Relaxed structures: SiC

In SiC, every Si atom was replaced by Ge or Sn. Each began in the structure of SiC, and the atoms and the lattice relaxed within its symmetry.

SnC (P63/mmc), unstable to distortion according to a learned potential, relaxed in rev-vdW-DF2 (Quantum ESPRESSO):
{"group": "P6_3/mmc", "cell": {"a": 3.602, "c": 7.433}, "sites": [["C", "2c", "1/3", "2/3", 0.25], ["Sn", "2b", 0, 0, 0.25]]}

SnC (P63/mmc), unstable to distortion according to a learned potential, relaxed in LDA (VASP):
{"group": "P6_3/mmc", "cell": {"a": 3.548, "c": 7.252}, "sites": [["C", "2c", "1/3", "2/3", 0.25], ["Sn", "2b", 0, 0, 0.25]]}
